Relaxed structures: Fe3P2O10

A uniaxial stress strained Fe3P2O10 along [100]. Positive strain is tensile. Indices refer to the conventional cell of the ordered crystal (C2/m). The atoms and the rest of the lattice relaxed, so that the only stress is the imposed one.

Fe3P2O10 (C2/m), spin-polarized, relaxed in PBE (VASP):
{"group": "C2/m", "cell": {"a": 13.627, "b": 5.249, "c": 5.173, "beta": 110.0}, "sites": [["Fe", "2d", 0, 0.5, 0.5], ["Fe", "4f", 0.25, 0.25, 0.5], ["O", "4i", 0.1485, 0.5, 0.4564], ["O", "4i", 0.1681, 0, 0.1873], ["O", "4i", 0.2024, 0, 0.7321], ["O", "8j", 0.0505, 0.2438, 0.7854], ["P", "4i", 0.1136, 0, 0.8677]]}

Fe3P2O10 (C2/m), -1% uniaxial strain along [100], spin-polarized, relaxed in PBE (VASP):
{"group": "C2/m", "cell": {"a": 13.49, "b": 5.258, "c": 5.183, "beta": 109.93}, "sites": [["Fe", "2d", 0, 0.5, 0.5], ["Fe", "4f", 0.25, 0.25, 0.5], ["O", "4i", 0.1476, 0.5, 0.4571], ["O", "4i", 0.1681, 0, 0.1862], ["O", "4i", 0.2025, 0, 0.731], ["O", "8j", 0.0496, 0.2437, 0.7853], ["P", "4i", 0.1131, 0, 0.8677]]}

Fe3P2O10 (C2/m), +1% uniaxial strain along [100], spin-polarized, relaxed in PBE (VASP):
{"group": "C2/m", "cell": {"a": 13.763, "b": 5.241, "c": 5.163, "beta": 110.12}, "sites": [["Fe", "2d", 0, 0.5, 0.5], ["Fe", "4f", 0.25, 0.25, 0.5], ["O", "4i", 0.1493, 0.5, 0.4556], ["O", "4i", 0.1681, 0, 0.1889], ["O", "4i", 0.2025, 0, 0.7341], ["O", "8j", 0.0515, 0.2439, 0.7856], ["P", "4i", 0.1142, 0, 0.8679]]}

Fe3P2O10 (C2/m), +2% uniaxial strain along [100], spin-polarized, relaxed in PBE (VASP):
{"group": "C2/m", "cell": {"a": 13.899, "b": 5.233, "c": 5.155, "beta": 110.24}, "sites": [["Fe", "2d", 0, 0.5, 0.5], ["Fe", "4f", 0.25, 0.25, 0.5], ["O", "4i", 0.1502, 0.5, 0.4546], ["O", "4i", 0.1682, 0, 0.1899], ["O", "4i", 0.2025, 0, 0.7352], ["O", "8j", 0.0524, 0.244, 0.7855], ["P", "4i", 0.1149, 0, 0.8679]]}

Fe3P2O10 (C2/m), +2% uniaxial strain along [100], other dimensions held, spin-polarized, relaxed in PBE (VASP):
{"group": "C2/m", "cell": {"a": 13.9, "b": 5.249, "c": 5.185, "beta": 110.37}, "sites": [["Fe", "2d", 0, 0.5, 0.5], ["Fe", "4f", 0.25, 0.25, 0.5], ["O", "4i", 0.1502, 0.5, 0.4533], ["O", "4i", 0.1696, 0, 0.1855], ["O", "4i", 0.2014, 0, 0.7289], ["O", "8j", 0.0526, 0.2438, 0.7841], ["P", "4i", 0.1149, 0, 0.8657]]}
